Relaxed structures: RhPt2Zn

In RhPt2Zn, a fraction x of the Zn atoms was replaced by Cd. Every composition used one cell of 12 atoms with 3 of these sites, and the atoms and the lattice relaxed.

RhPt2Zn (C2/m), relaxed in r2SCAN (our DFT code):
{"group": "C2/m", "cell": {"a": 5.519, "b": 7.57, "c": 2.748, "beta": 90.22}, "sites": [["Pt", "4f", 0.25, 0.25, 0.5], ["Rh", "2a", 0, 0, 0], ["Zn", "2b", 0, 0.5, 0]]}

RhPt2Zn (C2/m), relaxed in PBEsol (our DFT code):
{"group": "C2/m", "cell": {"a": 5.486, "b": 7.543, "c": 2.732, "beta": 90.2}, "sites": [["Pt", "4f", 0.25, 0.25, 0.5], ["Rh", "2a", 0, 0, 0], ["Zn", "2b", 0, 0.5, 0]]}

RhPt2Zn (C2/m), relaxed in vdW-DF2 (VASP):
{"group": "C2/m", "cell": {"a": 5.757, "b": 7.865, "c": 2.87, "beta": 90.23}, "sites": [["Pt", "4f", 0.25, 0.25, 0.5], ["Rh", "2a", 0, 0, 0], ["Zn", "2b", 0, 0.5, 0]]}

RhPt2Zn (C2/m), relaxed in r2SCAN+rVV10+SOC (our DFT code):
{"group": "C2/m", "cell": {"a": 5.488, "b": 7.557, "c": 2.734, "beta": 90.17}, "sites": [["Pt", "4f", 0.25, 0.25, 0.5], ["Rh", "2a", 0, 0, 0], ["Zn", "2b", 0, 0.5, 0]]}

RhPt2Zn (C2/m), relaxed in HSEsol (our DFT code):
{"group": "C2/m", "cell": {"a": 5.475, "b": 7.49, "c": 2.714, "beta": 90.21}, "sites": [["Pt", "4f", 0.25, 0.25, 0.5], ["Rh", "2a", 0, 0, 0], ["Zn", "2b", 0, 0.5, 0]]}

RhPt2Zn (C2/m), relaxed in HSE06 (our DFT code):
{"group": "C2/m", "cell": {"a": 5.523, "b": 7.553, "c": 2.736, "beta": 90.22}, "sites": [["Pt", "4f", 0.25, 0.25, 0.5], ["Rh", "2a", 0, 0, 0], ["Zn", "2b", 0, 0.5, 0]]}

Rh3Pt6Zn2Cd (C2/m), relaxed in PBEsol (our DFT code):
{"group": "C2/m", "cell": {"a": 7.787, "b": 7.669, "c": 6.161, "beta": 108.66}, "sites": [["Cd", "2b", 0, 0.5, 0], ["Pt", "4e", 0.25, 0.25, 0], ["Pt", "8j", 0.0838, 0.2449, 0.3373], ["Rh", "2a", 0, 0, 0], ["Rh", "4i", 0.1673, 0.5, 0.6602], ["Zn", "4i", 0.1636, 0, 0.6668]]}

Rh3Pt6Zn2Cd (C2/m), relaxed in BLYP (VASP):
{"group": "C2/m", "cell": {"a": 8.08, "b": 7.925, "c": 6.386, "beta": 108.58}, "sites": [["Cd", "2b", 0, 0.5, 0], ["Pt", "4e", 0.25, 0.25, 0], ["Pt", "8j", 0.084, 0.2439, 0.338], ["Rh", "2a", 0, 0, 0], ["Rh", "4i", 0.1672, 0.5, 0.6586], ["Zn", "4i", 0.1623, 0, 0.6678]]}

Rh3Pt6Zn2Cd (C2/m), relaxed in vdW-DF2 (VASP):
{"group": "C2/m", "cell": {"a": 8.188, "b": 8.009, "c": 6.464, "beta": 108.57}, "sites": [["Cd", "2b", 0, 0.5, 0], ["Pt", "4e", 0.25, 0.25, 0], ["Pt", "8j", 0.0839, 0.2439, 0.338], ["Rh", "2a", 0, 0, 0], ["Rh", "4i", 0.167, 0.5, 0.6588], ["Zn", "4i", 0.1628, 0, 0.6678]]}

Rh3Pt6Zn2Cd (C2/m), relaxed in r2SCAN+rVV10+SOC (our DFT code):
{"group": "C2/m", "cell": {"a": 7.796, "b": 7.688, "c": 6.163, "beta": 108.63}, "sites": [["Cd", "2b", 0, 0.5, 0], ["Pt", "4e", 0.25, 0.25, 0], ["Pt", "8j", 0.0839, 0.2447, 0.3374], ["Rh", "2a", 0, 0, 0], ["Rh", "4i", 0.1672, 0.5, 0.6597], ["Zn", "4i", 0.1633, 0, 0.6668]]}

Rh3Pt6Zn2Cd (C2/m), relaxed in HSEsol (our DFT code):
{"group": "C2/m", "cell": {"a": 7.761, "b": 7.6, "c": 6.152, "beta": 109.01}, "sites": [["Cd", "2b", 0, 0.5, 0], ["Pt", "4e", 0.25, 0.25, 0], ["Pt", "8j", 0.0839, 0.2451, 0.3373], ["Rh", "2a", 0, 0, 0], ["Rh", "4i", 0.167, 0.5, 0.6603], ["Zn", "4i", 0.1638, 0, 0.6669]]}

Rh3Pt6Zn2Cd (C2/m), relaxed in HSE06 (our DFT code):
{"group": "C2/m", "cell": {"a": 7.828, "b": 7.665, "c": 6.208, "beta": 109.04}, "sites": [["Cd", "2b", 0, 0.5, 0], ["Pt", "4e", 0.25, 0.25, 0], ["Pt", "8j", 0.084, 0.245, 0.3373], ["Rh", "2a", 0, 0, 0], ["Rh", "4i", 0.1669, 0.5, 0.66], ["Zn", "4i", 0.1636, 0, 0.667]]}

Rh3Pt6ZnCd2 (C2/m), relaxed in PBEsol (our DFT code):
{"group": "C2/m", "cell": {"a": 7.831, "b": 7.777, "c": 6.202, "beta": 108.6}, "sites": [["Cd", "4i", 0.1684, 0, 0.666], ["Pt", "4e", 0.25, 0.25, 0], ["Pt", "8j", 0.082, 0.254, 0.3291], ["Rh", "2a", 0, 0, 0], ["Rh", "4i", 0.1657, 0.5, 0.673], ["Zn", "2b", 0, 0.5, 0]]}

Rh3Pt6ZnCd2 (C2/m), relaxed in vdW-DF2 (VASP):
{"group": "C2/m", "cell": {"a": 8.242, "b": 8.127, "c": 6.509, "beta": 108.42}, "sites": [["Cd", "4i", 0.1686, 0, 0.665], ["Pt", "4e", 0.25, 0.25, 0], ["Pt", "8j", 0.0814, 0.2547, 0.3282], ["Rh", "2a", 0, 0, 0], ["Rh", "4i", 0.1658, 0.5, 0.6744], ["Zn", "2b", 0, 0.5, 0]]}

Rh3Pt6ZnCd2 (C2/m), relaxed in HSEsol (our DFT code):
{"group": "C2/m", "cell": {"a": 7.8, "b": 7.712, "c": 6.196, "beta": 109.0}, "sites": [["Cd", "4i", 0.1684, 0, 0.6661], ["Pt", "4e", 0.25, 0.25, 0], ["Pt", "8j", 0.0821, 0.2538, 0.3292], ["Rh", "2a", 0, 0, 0], ["Rh", "4i", 0.1657, 0.5, 0.6728], ["Zn", "2b", 0, 0.5, 0]]}

RhPt2Cd (C2/m), relaxed in r2SCAN (our DFT code):
{"group": "C2/m", "cell": {"a": 5.627, "b": 7.907, "c": 2.804, "beta": 90.33}, "sites": [["Cd", "2b", 0, 0.5, 0], ["Pt", "4f", 0.25, 0.25, 0.5], ["Rh", "2a", 0, 0, 0]]}

RhPt2Cd (C2/m), relaxed in PBEsol (our DFT code):
{"group": "C2/m", "cell": {"a": 5.588, "b": 7.867, "c": 2.784, "beta": 90.31}, "sites": [["Cd", "2b", 0, 0.5, 0], ["Pt", "4f", 0.25, 0.25, 0.5], ["Rh", "2a", 0, 0, 0]]}

RhPt2Cd (C2/m), relaxed in vdW-DF2 (VASP):
{"group": "C2/m", "cell": {"a": 5.869, "b": 8.224, "c": 2.937, "beta": 90.29}, "sites": [["Cd", "2b", 0, 0.5, 0], ["Pt", "4f", 0.25, 0.25, 0.5], ["Rh", "2a", 0, 0, 0]]}

RhPt2Cd (C2/m), relaxed in r2SCAN+rVV10+SOC (our DFT code):
{"group": "C2/m", "cell": {"a": 5.592, "b": 7.895, "c": 2.788, "beta": 90.24}, "sites": [["Cd", "2b", 0, 0.5, 0], ["Pt", "4f", 0.25, 0.25, 0.5], ["Rh", "2a", 0, 0, 0]]}

RhPt2Cd (C2/m), relaxed in HSEsol (our DFT code):
{"group": "C2/m", "cell": {"a": 5.58, "b": 7.814, "c": 2.763, "beta": 90.3}, "sites": [["Cd", "2b", 0, 0.5, 0], ["Pt", "4f", 0.25, 0.25, 0.5], ["Rh", "2a", 0, 0, 0]]}
